Relaxed structures: CdP2

The amount of Ag in CdP2 was varied, by putting it in place of one Cd atom in cells of 24 and 12 atoms. In each cell the atoms and the lattice relaxed.

Ag substituting for Cd in CdP2 (I4122), 12.5% Ag, relaxed in r2SCAN (VASP):
{"group": "I222", "cell": {"a": 8.936, "b": 10.918, "c": 10.935}, "sites": [["Ag", "2a", 0, 0, 0], ["Cd", "2b", 0, 0.5, 0.5], ["Cd", "4f", 0.249, 0.5, 0], ["Cd", "8k", 0.1276, 0.2515, 0.2522], ["P", "8k", 0.0614, 0.1628, 0.5869], ["P", "8k", 0.0628, 0.3345, 0.9138], ["P", "8k", 0.1846, 0.1596, 0.9178], ["P", "8k", 0.1867, 0.3361, 0.5885]]}

Ag substituting for Cd in CdP2 (I4122), 12.5% Ag, relaxed in PBEsol (VASP):
{"group": "I222", "cell": {"a": 8.832, "b": 10.798, "c": 10.819}, "sites": [["Ag", "2a", 0, 0, 0], ["Cd", "2b", 0, 0.5, 0.5], ["Cd", "4f", 0.2493, 0.5, 0], ["Cd", "8k", 0.1282, 0.2533, 0.2525], ["P", "8k", 0.0614, 0.1617, 0.5884], ["P", "8k", 0.0629, 0.3361, 0.9122], ["P", "8k", 0.1833, 0.1572, 0.9162], ["P", "8k", 0.1873, 0.338, 0.5899]]}

Ag substituting for Cd in CdP2 (I4122), 25% Ag, relaxed in r2SCAN (VASP):
12
Lattice="3.847 -3.8218 2.2399 3.8701 3.8483 -2.2336 3.8772 3.8389 6.6967" pbc="T T T"
Cd 3.861 3.835 -2.192
P 3.272 1.956 0.535
P 5.717 -0.567 1.692
P 1.989 0.629 1.702
P 8.364 2.02 2.781
P 7.157 5.715 2.784
Ag 3.794 -0.052 3.352
P 5.8 4.401 3.896
Cd 7.731 0.054 4.435
Cd 7.739 3.845 5.578
P 5.839 -0.548 6.163
P 8.302 1.908 7.259

Ag substituting for Cd in CdP2 (I4122), 25% Ag, relaxed in PBEsol (VASP):
12
Lattice="3.7971 -3.7921 2.217 3.8147 3.8149 -2.2078 3.8252 3.7991 6.6139" pbc="T T T"
Cd 3.817 3.785 -2.162
P 3.254 1.936 0.527
P 5.632 -0.547 1.683
P 1.966 0.597 1.691
P 8.219 2.004 2.743
P 7.093 5.658 2.739
Ag 3.743 -0.055 3.315
P 5.723 4.339 3.84
Cd 7.616 0.065 4.374
Cd 7.633 3.802 5.514
P 5.765 -0.527 6.096
P 8.159 1.879 7.174
